Triclinic Ba4SnPb3S8 from first principles

Ba4SnPb3S8 was modelled from BaSnS2 (P21/c) by replacing 75% of the Sn by Pb in an ordered pattern.

We optimised the atoms and lattice with plane-wave r2SCAN in VASP. We then ran the hybrid HSEsol (VASP) on the result.

Computing times, on virtual CPUs of a shared server
Method | k-points | One run
r2SCAN (VASP) | 4×2×4 | not given
GLLB-SC (GPAW) | 4×2×4 | 8.9 min on 2 CPUs
HSEsol (VASP) | 2×1×2 | not given
One run is the wall time to compute the 16-atom cell from scratch, at fixed geometry with those k-points, plus any analysis of its bands, orbitals and charges, which differs between methods.

Spin-orbit coupling is left out of the properties listed below, though the crystal holds Pb. The formation energy's elemental references include the S8 molecule.

Property | Method and value
Band gap (eV) | r2SCAN gives 1.70, HSEsol gives 1.96
Formation energy (eV/atom) | r2SCAN gives −1.545
Volume per atom (Å³) | r2SCAN gives 30.84
Harmonic-mean electron mass (m_e) | r2SCAN gives 0.383

In r2SCAN the gap is nearly direct; the valence edge is mainly S p, Sn s and Sn p. Local-orbital LDA in the program SIESTA disagrees on the band gap, giving 1.00 eV. GLLB-SC in the program GPAW disagrees on the band gap, giving 2.56 eV.

At 0 K, the machine-learned potential PET-OMat-S finds no imaginary vibration in a supercell of 64 atoms. Its r2SCAN energy of mixing from BaSnS2 and BaPbS2 in the P21/c structure is +4 meV/atom.

The crystal is triclinic (P1). Its primitive cell in fractional coordinates:
a, b, c = 6.233, 12.568, 6.308 Å; α, β, γ = 89.75°, 93.09°, 89.28°
S 0.4757 0.1599 0.1647
S 0.5355 0.6563 0.3369
S 0.5184 0.8497 0.8332
S 0.4755 0.3479 0.6446
S 0.9064 0.3755 0.2412
S 0.9371 0.1223 0.7404
S 0.0708 0.621 0.7633
S 0.0625 0.8754 0.2614
Pb 0.4986 0.1328 0.7313
Pb 0.5032 0.8689 0.2683
Pb 0.5096 0.6331 0.7706
Sn 0.4956 0.3659 0.2348
Ba 0.9773 0.1252 0.241
Ba 0.0372 0.6217 0.263
Ba 0.0164 0.8711 0.7603
Ba 0.9801 0.3734 0.7451